Computed properties of Co2PtNi6 (C2/m)

The starting structure is a calculated one from the Alexandria database (agm003481016).

The geometry is from PBEsol (VASP, 500 eV cutoff) under symmetry constraints. Single-point runs followed with r2SCAN (VASP). Values from the machine-learned potential PET-OMat-S follow a separate relaxation.

Computing times, on virtual CPUs of a shared AMD EPYC server
Method | k-points | One run
PBEsol (VASP) | 10×10×5 | not given
r2SCAN (VASP) | 10×10×5 | not given
PET-OMat-S | n/a | under 1 s on 1 CPU
PBEsol+DMFT (w2dynamics) | 10×10×10 | 21 min on 16 CPUs
One run is the wall time to compute the 9-atom cell from scratch, at fixed geometry with those k-points, plus any analysis of its bands, orbitals and charges, which differs between methods. DMFT's k-points and times are for primitive cells, which can have fewer atoms, and one run covers its bands and all the iterations of its loop.

The density of states is a broadened average over interpolated bands, and can be 20% or more from the value at the Fermi level itself. The spins were started parallel, and another order may lie lower.

Property | PBEsol | PET-OMat-S | r2SCAN
Formation energy (eV/atom) | −0.019 | −0.024 | n/a
Spin moment per atom (μB) | 0.85 | n/a | 0.93
Volume per atom (Å³) | 10.98 | 11.40 | n/a
Bulk modulus (GPa) | n/a | 191 | n/a
Density of states within 0.4 eV of E_F (states/eV per atom) | 1.33 | n/a | 1.02

It has no band gap in PBEsol, and the states at the Fermi level are mainly Ni d and Co d. Dynamical mean-field theory (PBEsol+DMFT in w2dynamics; U = 7.3 eV and J = 0.88 eV on Co d; U = 8.5 eV and J = 0.93 eV on Ni d) describes the paramagnet at 600 K. Such results depend on U and J. The paramagnet is a metal whose quasiparticles are damped, so its mass enhancement is rough. It has a mass enhancement of 2.6 and unscreened d moments of up to 1.3 μB.

At 0 K, PET-OMat-S finds no imaginary vibration in a supercell of 36 atoms.

data_Co2PtNi6
_symmetry_space_group_name_H-M 'C2/m'
_symmetry_Int_Tables_number 12
_cell_length_a 7.909
_cell_length_b 3.512
_cell_length_c 7.506
_cell_angle_alpha 90
_cell_angle_beta 108.62
_cell_angle_gamma 90
loop_
_atom_site_label
_atom_site_fract_x
_atom_site_fract_y
_atom_site_fract_z
Co1 0.6741 0 0.2342
Ni1 0.0011 0 0.3383
Ni2 0.3334 0 0.4476
Ni3 0.3344 0 0.1193
Pt1 0 0 0